Relaxed structures: Ti10PbSi

In Ti10PbSi, every Ti atom was replaced by Mn, Nb or Hf. Each began in the structure of Ti10PbSi, and the atoms and the lattice relaxed within its symmetry.

Ti10PbSi (C2/m), relaxed in HSE12s:
{"group": "C2/m", "cell": {"a": 8.07, "b": 7.795, "c": 6.823, "beta": 107.24}, "sites": [["Pb", "2a", 0, 0, 0], ["Si", "2b", 0, 0.5, 0], ["Ti", "4e", 0.25, 0.25, 0], ["Ti", "4i", 0.1612, 0, 0.652], ["Ti", "4i", 0.1653, 0.5, 0.6526], ["Ti", "8j", 0.0835, 0.2622, 0.3338]]}

Mn10PbSi (C2/m), spin-polarized, relaxed in PBEsol (doubtful):
{"group": "C2/m", "cell": {"a": 7.569, "b": 7.532, "c": 5.301, "beta": 110.77}, "sites": [["Mn", "4e", 0.25, 0.25, 0], ["Mn", "4i", 0.1528, 0, 0.6421], ["Mn", "4i", 0.1651, 0.5, 0.6321], ["Mn", "8j", 0.0911, 0.2424, 0.3637], ["Pb", "2b", 0, 0.5, 0], ["Si", "2a", 0, 0, 0]]}

Mn10PbSi (C2/m), spin-polarized, relaxed in HSE12s (doubtful: it relaxed to a cell whose proportions differ from the given one's by over 8%):
{"group": "C2/m", "cell": {"a": 8.325, "b": 8.354, "c": 6.909, "beta": 107.49}, "sites": [["Mn", "4e", 0.25, 0.25, 0], ["Mn", "4i", 0.1613, 0.5, 0.6758], ["Mn", "4i", 0.1755, 0, 0.6726], ["Mn", "8j", 0.0848, 0.2527, 0.3399], ["Pb", "2a", 0, 0, 0], ["Si", "2b", 0, 0.5, 0]]}

Nb10PbSi (C2/m), relaxed in PBEsol:
{"group": "C2/m", "cell": {"a": 6.916, "b": 9.063, "c": 6.963, "beta": 104.32}, "sites": [["Nb", "4e", 0.25, 0.25, 0], ["Nb", "4i", 0.1568, 0.5, 0.6698], ["Nb", "4i", 0.1765, 0, 0.6666], ["Nb", "8j", 0.0824, 0.2507, 0.3291], ["Pb", "2a", 0, 0, 0], ["Si", "2b", 0, 0.5, 0]]}

Nb10PbSi (C2/m), relaxed in HSE12s:
{"group": "C2/m", "cell": {"a": 6.997, "b": 9.124, "c": 6.948, "beta": 104.57}, "sites": [["Nb", "4e", 0.25, 0.25, 0], ["Nb", "4i", 0.1574, 0.5, 0.6702], ["Nb", "4i", 0.1766, 0, 0.6679], ["Nb", "8j", 0.082, 0.2507, 0.3273], ["Pb", "2a", 0, 0, 0], ["Si", "2b", 0, 0.5, 0]]}

Nb10PbSi (C2/m), relaxed in HSE06:
{"group": "C2/m", "cell": {"a": 6.991, "b": 9.14, "c": 6.949, "beta": 104.54}, "sites": [["Nb", "4e", 0.25, 0.25, 0], ["Nb", "4i", 0.1573, 0.5, 0.6699], ["Nb", "4i", 0.1765, 0, 0.6675], ["Nb", "8j", 0.0821, 0.2508, 0.3278], ["Pb", "2a", 0, 0, 0], ["Si", "2b", 0, 0.5, 0]]}

Hf10PbSi (C2/m), relaxed in PBEsol:
{"group": "C2/m", "cell": {"a": 8.585, "b": 8.409, "c": 7.224, "beta": 107.26}, "sites": [["Hf", "4e", 0.25, 0.25, 0], ["Hf", "4i", 0.1639, 0, 0.6597], ["Hf", "4i", 0.1663, 0.5, 0.6606], ["Hf", "8j", 0.0829, 0.2589, 0.331], ["Pb", "2a", 0, 0, 0], ["Si", "2b", 0, 0.5, 0]]}

Hf10PbSi (C2/m), relaxed in HSE12s:
{"group": "C2/m", "cell": {"a": 8.784, "b": 8.414, "c": 7.418, "beta": 107.19}, "sites": [["Hf", "4e", 0.25, 0.25, 0], ["Hf", "4i", 0.1595, 0, 0.6544], ["Hf", "4i", 0.1685, 0.5, 0.654], ["Hf", "8j", 0.0819, 0.2613, 0.3282], ["Pb", "2a", 0, 0, 0], ["Si", "2b", 0, 0.5, 0]]}

Hf10PbSi (C2/m), relaxed in HSE06:
{"group": "C2/m", "cell": {"a": 8.766, "b": 8.403, "c": 7.407, "beta": 107.19}, "sites": [["Hf", "4e", 0.25, 0.25, 0], ["Hf", "4i", 0.1595, 0, 0.6543], ["Hf", "4i", 0.1683, 0.5, 0.6536], ["Hf", "8j", 0.0819, 0.2613, 0.3285], ["Pb", "2a", 0, 0, 0], ["Si", "2b", 0, 0.5, 0]]}

Hf10PbSi (C2/m), held on the lattice of Ti10PbSi, relaxed in r2SCAN:
{"group": "C2/m", "cell": {"a": 8.04, "b": 7.849, "c": 6.836, "beta": 107.12}, "sites": [["Hf", "4e", 0.25, 0.25, 0], ["Hf", "4i", 0.1631, 0, 0.6633], ["Hf", "4i", 0.1684, 0.5, 0.667], ["Hf", "8j", 0.0828, 0.2609, 0.3287], ["Pb", "2a", 0, 0, 0], ["Si", "2b", 0, 0.5, 0]]}

Hf10PbSi (C2/m), held on the lattice of Ti10PbSi, relaxed in PBEsol (doubtful: it relaxed to a cell whose proportions differ from the given one's by over 8%):
{"group": "C2/m", "cell": {"a": 8.133, "b": 8.014, "c": 6.438, "beta": 107.93}, "sites": [["Hf", "4e", 0.25, 0.25, 0], ["Hf", "4i", 0.1601, 0.5, 0.6814], ["Hf", "4i", 0.1838, 0, 0.6744], ["Hf", "8j", 0.0818, 0.2513, 0.3318], ["Pb", "2a", 0, 0, 0], ["Si", "2b", 0, 0.5, 0]]}

Hf10PbSi (C2/m), held on the lattice of Ti10PbSi, relaxed in HSE12s:
{"group": "C2/m", "cell": {"a": 8.069, "b": 7.8, "c": 6.817, "beta": 107.2}, "sites": [["Hf", "4e", 0.25, 0.25, 0], ["Hf", "4i", 0.1607, 0, 0.6618], ["Hf", "4i", 0.1704, 0.5, 0.6652], ["Hf", "8j", 0.0823, 0.263, 0.3269], ["Pb", "2a", 0, 0, 0], ["Si", "2b", 0, 0.5, 0]]}

Hf10PbSi (C2/m), held on the lattice of Ti10PbSi, relaxed in HSE06:
{"group": "C2/m", "cell": {"a": 8.071, "b": 7.784, "c": 6.831, "beta": 107.14}, "sites": [["Hf", "4e", 0.25, 0.25, 0], ["Hf", "4i", 0.1603, 0, 0.6614], ["Hf", "4i", 0.1707, 0.5, 0.6644], ["Hf", "8j", 0.0822, 0.2633, 0.3269], ["Pb", "2a", 0, 0, 0], ["Si", "2b", 0, 0.5, 0]]}
